Computed properties of TaWRu4Rh2 (P4/mmm)

TaWRu4Rh2 was derived from TaNbRu4Rh2 (P4/mmm; itself made from TaRu3 by substitution) by replacing Nb by W.

How was it computed?
r2SCAN: meta-GGA DFT (our DFT code), gave the structure
PBEsol: plane-wave DFT (our DFT code), relaxed for itself

Computing times, on virtual CPUs of a shared AMD EPYC server
Method | k-points | One run
r2SCAN (our DFT code) | 7×7×9 | 44 s on 1 CPU
PBEsol (our DFT code) | 7×7×9 | 25 s on 1 CPU
LAK (VASP) | 7×7×9 | not given
HSE06 (our DFT code) | 6×6×7 | 48 s on 4 CPUs
HSE12s (our DFT code) | 6×6×7 | 61 s on 4 CPUs
One run is the wall time to compute the 8-atom cell from scratch, at fixed geometry with those k-points, plus any analysis of its bands, orbitals and charges, which differs between methods.

The resistivity is only the part that phonons cause in a perfect, ordered crystal, by the Boltzmann equation with harmonic phonons and no thermal expansion. In tests, half of 74 compounds measured 1.1 to 2 times r2SCAN's value, or 1.2 to 2.1 times PBEsol's, in part from their defects. A quarter measured more, carbides often several times as much, and a few about a third less than was computed. Spin-orbit coupling is left out, and can matter with Ta or W: in tests with Ta, W, Re, Ir and Pt, leaving it out put the resistivity 4 to 36% low. The mean over directions is the inverse of the mean conductivity, and is near a polycrystal's value.

Where are the atoms?
The crystal is tetragonal (P4/mmm). Its primitive cell in POSCAR format:
TaWRu4Rh2
1.0
5.4432 0 0
0 5.4432 0
0 0 3.8543
W Ru Rh Ta
1 4 2 1
Direct
0 0 0.5
0.7562 0.2438 0
0.7562 0.7562 0
0.2438 0.7562 0
0.2438 0.2438 0
0 0.5 0.5
0.5 0 0.5
0.5 0.5 0.5

What does the calculation predict?
Formation energy (eV/atom): r2SCAN gives −0.242, PBEsol gives −0.235
Volume per atom (Å³): r2SCAN gives 14.27, PBEsol gives 14.08
Resistivity from phonons at 300 K (mean over directions), in μΩ cm: r2SCAN gives 13.4, PBEsol gives 12.4
Bulk modulus (GPa): PBEsol gives 315

It has no band gap in r2SCAN, and the states at the Fermi level are mainly Ru d. It has none in HSE06 or HSE12s either.

What is known of its stability?
At 0 K, r2SCAN finds no imaginary vibration in a supercell of 96 atoms.